Computed properties of Na2TiCl6 (Fm-3m)

This crystal was derived from K2TiCl6 (Fm-3m) by replacing K by Na.

Structure relaxed by PBEsol in the program VASP. Also run on that structure: the hybrid HSE06 (VASP) and r2SCAN (GPAW). Relaxed separately: the machine-learned potential PET-MAD-S 1.6.

Computing times, on virtual CPUs of a shared server
Method | k-points | One run
PBEsol (VASP) | 5×5×5 | not given
r2SCAN (GPAW) | 5×5×5 | 3.3 min on 2 CPUs
HSE06 (VASP) | 3×3×3 | not given
PET-MAD-S 1.6 | n/a | under 1 s on 1 CPU
One run is the wall time to compute the 9-atom cell from scratch, at fixed geometry with those k-points, plus any analysis of its bands, orbitals and charges, which differs between methods.

A machine-learned potential finds that this structure, once disturbed, distorts and gains at least 64 meV per atom.

The crystal is cubic (Fm-3m). Its primitive cell in POSCAR format:
Na2TiCl6
1.0
0 4.7419 4.7419
4.7419 0 4.7419
4.7419 4.7419 0
Cl Na Ti
6 2 1
Direct
0.7549 0.2451 0.7549
0.2451 0.2451 0.7549
0.7549 0.7549 0.2451
0.2451 0.7549 0.2451
0.2451 0.7549 0.7549
0.7549 0.2451 0.2451
0.25 0.25 0.25
0.75 0.75 0.75
0 0 0

Ti has 6 Cl at 2.32 Å.

At 0 K, PBEsol finds it unstable, with imaginary vibration at the zone centre (down to 78i cm⁻¹).

Band gap (eV): PBEsol gives 1.92, HSE06 gives 3.31, r2SCAN gives 2.30
Formation energy (eV/atom): PBEsol gives −1.657, PET-MAD-S 1.6 gives −1.884
Volume per atom (Å³): PBEsol gives 23.69, PET-MAD-S 1.6 gives 24.50
Long-wavelength refractive index: PBEsol gives 1.96
Highest TO phonon at Γ (cm⁻¹): PBEsol gives 340, PET-MAD-S 1.6 gives 344

In PBEsol the gap is nearly direct; the valence edge is mainly Cl p; the conduction edge is mainly Ti d.